Relaxed structures: Ti2CrN3

Films of Ti2CrN3 were cut with (001) or (010) faces. Each has the bulk's composition, and bare surfaces. Indices refer to the conventional cell of the ordered crystal (Immm). On the cubic axes of the simpler crystal in which Ti and Cr aren't told apart, (001) is of the type {110} and (010) is of the type {100}. The in-plane lattice was held at the bulk's, and all atoms relaxed.

The (001) surface of Ti2CrN3 (Immm), 8.8 Å film, spin-polarized, relaxed in PBEsol:
12
Lattice="2.9529 0.0001 0 -0.0002 4.1703 0 0 0 20.2515" pbc="T T F"
N 0.008 2.066 6.475
Ti 0.008 4.152 6.619
Cr 1.484 2.066 7.82
N 1.484 4.152 7.917
N 0.008 2.066 9.386
Ti 0.008 4.152 9.362
Ti 1.484 2.066 10.889
N 1.484 4.152 10.866
N 0.008 2.066 12.334
Cr 0.008 4.152 12.431
Ti 1.484 2.066 13.632
N 1.484 4.152 13.777

The (001) surface of Ti2CrN3 (Immm), 8.8 Å film, spin-polarized, relaxed in r2SCAN:
12
Lattice="2.9762 0.0001 0 -0.0002 4.213 0 0 0 20.2515" pbc="T T F"
N 0.008 2.088 6.443
Ti 0.008 4.194 6.568
Cr 1.496 2.088 7.811
N 1.496 4.194 7.883
N 0.008 2.088 9.383
Ti 0.008 4.194 9.352
Ti 1.496 2.088 10.9
N 1.496 4.194 10.869
N 0.008 2.088 12.369
Cr 0.008 4.194 12.44
Ti 1.496 2.088 13.683
N 1.496 4.194 13.808

The (010) surface of Ti2CrN3 (Immm), 8.3 Å film, spin-polarized, relaxed in PBEsol:
24
Lattice="8.768 0 0 0 2.9529 0 0 0 19.258" pbc="T T F"
N 7.323 0.008 6.393
N 1.495 0.008 6.478
N 4.384 0.008 6.478
Ti 0.032 1.484 6.597
Cr 2.939 1.484 6.606
Ti 5.847 1.484 6.597
Cr 7.323 0.008 8.49
Ti 1.535 0.008 8.614
Ti 4.343 0.008 8.614
N 2.939 1.484 8.64
N 5.89 1.484 8.553
N 8.756 1.484 8.553
N 7.323 0.008 10.618
Ti 5.919 1.484 10.644
Ti 8.727 1.484 10.644
N 1.506 0.008 10.705
N 4.372 0.008 10.705
Cr 2.939 1.484 10.768
Ti 1.463 0.008 12.661
Ti 4.416 0.008 12.661
Cr 7.323 0.008 12.652
N 0 1.484 12.78
N 5.879 1.484 12.78
N 2.939 1.484 12.865

The (010) surface of Ti2CrN3 (Immm), 8.3 Å film, spin-polarized, relaxed in r2SCAN:
24
Lattice="8.8979 0 0 0 2.9762 0 0 0 19.258" pbc="T T F"
N 7.432 0.008 6.398
N 1.473 0.008 6.468
N 4.493 0.008 6.468
Cr 2.983 1.496 6.465
Ti 0.021 1.496 6.585
Ti 5.945 1.496 6.585
Cr 7.432 0.008 8.518
N 5.975 1.496 8.542
N 8.888 1.496 8.542
Ti 1.589 0.008 8.612
Ti 4.377 0.008 8.612
N 2.983 1.496 8.634
N 7.432 0.008 10.624
Ti 6.038 1.496 10.646
Ti 8.826 1.496 10.646
N 1.526 0.008 10.716
N 4.439 0.008 10.716
Cr 2.983 1.496 10.74
Ti 1.496 0.008 12.673
Ti 4.47 0.008 12.673
Cr 7.432 0.008 12.793
N 0.044 1.496 12.79
N 5.922 1.496 12.79
N 2.983 1.496 12.86
